Relaxed structures: FeNiB2

A uniaxial stress strained FeNiB2 along [001]. Positive strain is tensile. Indices refer to the conventional cell of the ordered crystal (P21/m). The atoms and the rest of the lattice relaxed, so that the only stress is the imposed one.

FeNiB2 (P21/m), -0.8% uniaxial strain along [001], relaxed in PBEsol (VASP):
{"group": "P2_1/m", "cell": {"a": 3.933, "b": 3.028, "c": 5.158, "beta": 91.64}, "sites": [["B", "2e", 0.1244, 0.25, 0.9721], ["B", "2e", 0.3843, 0.25, 0.4635], ["Fe", "2e", 0.3738, 0.75, 0.1757], ["Ni", "2e", 0.122, 0.75, 0.6762]]}

FeNiB2 (P21/m), +0.8% uniaxial strain along [001], relaxed in PBEsol (VASP):
{"group": "P2_1/m", "cell": {"a": 3.916, "b": 3.005, "c": 5.241, "beta": 91.54}, "sites": [["B", "2e", 0.1242, 0.25, 0.9719], ["B", "2e", 0.3842, 0.25, 0.4639], ["Fe", "2e", 0.3755, 0.75, 0.1774], ["Ni", "2e", 0.1202, 0.75, 0.6768]]}

FeNiB2 (P21/m), +1.6% uniaxial strain along [001], relaxed in PBEsol (VASP):
{"group": "P2_1/m", "cell": {"a": 3.909, "b": 2.992, "c": 5.283, "beta": 91.46}, "sites": [["B", "2e", 0.1242, 0.25, 0.9716], ["B", "2e", 0.384, 0.25, 0.464], ["Fe", "2e", 0.3764, 0.75, 0.1784], ["Ni", "2e", 0.1194, 0.75, 0.6769]]}

FeNiB2 (P21/m), +1.6% uniaxial strain along [001], other dimensions held, relaxed in PBEsol (VASP):
{"group": "P2_1/m", "cell": {"a": 3.925, "b": 3.017, "c": 5.283, "beta": 91.63}, "sites": [["B", "2e", 0.1239, 0.25, 0.9721], ["B", "2e", 0.3849, 0.25, 0.4639], ["Fe", "2e", 0.376, 0.75, 0.1779], ["Ni", "2e", 0.1196, 0.75, 0.6772]]}
